In6GaBi2 (C2/m)

The starting structure is a calculated one from the Alexandria database (agm005652945).

Our DFT code relaxed the cell in r2SCAN, with our DFT code's soft PAW datasets, plane waves to 500 eV, Gaussian smearing of 0.1 eV. A copy was also relaxed with PBEsol (our DFT code).

Computing times, on virtual CPUs of a shared AMD EPYC server
Method | k-points | One run
r2SCAN (our DFT code) | 7×7×5 | 2.2 min on 2 CPUs
r2SCAN (VASP) | 7×7×5 | not given
PBEsol (our DFT code) | 7×7×5 | 76 s on 1 CPU
OFR2 (VASP) | 7×7×5 | not given
r2SCAN+D4+SOC (our DFT code) | 7×7×5 | 2.4 min on 4 CPUs
HSE06 (our DFT code) | 7×7×5 | 86 s on 12 CPUs
HISS (our DFT code) | 7×7×5 | 52 s on 12 CPUs
One run is the wall time to compute the 9-atom cell from scratch, at fixed geometry with those k-points, plus any analysis of its bands, orbitals and charges, which differs between methods.

The density of states is a broadened average over interpolated bands, and can be 20% or more from the value at the Fermi level itself.

Formation energy (eV/atom): r2SCAN gives 0.067, PBEsol gives 0.032
Volume per atom (Å³): r2SCAN gives 27.47, PBEsol gives 26.35
Density of states at E_F (states/eV per atom): r2SCAN gives 0.40, PBEsol gives 0.42
Highest phonon at Γ (cm⁻¹): PBEsol gives 121

It has no band gap in r2SCAN, and the states at the Fermi level are mainly In p and Bi p. It has none in HSE06 or HISS either. The machine-learned potential SevenNet-0 has no result, as it relaxes the parent to another structure.

In r2SCAN it is unstable against its elements.

The crystal is monoclinic (C2/m). Its primitive cell in fractional coordinates:
a, b, c = 6.234, 6.234, 9.613 Å; α, β, γ = 120.23°, 120.23°, 53.2°
Ga 0 0 0
In 0.997 0.997 0.6662
In 0.003 0.003 0.3338
In 0.3097 0.3097 0.0402
In 0.6903 0.6903 0.9598
In 0.3299 0.3299 0.3858
In 0.6701 0.6701 0.6142
Bi 0.3527 0.3527 0.7357
Bi 0.6473 0.6473 0.2643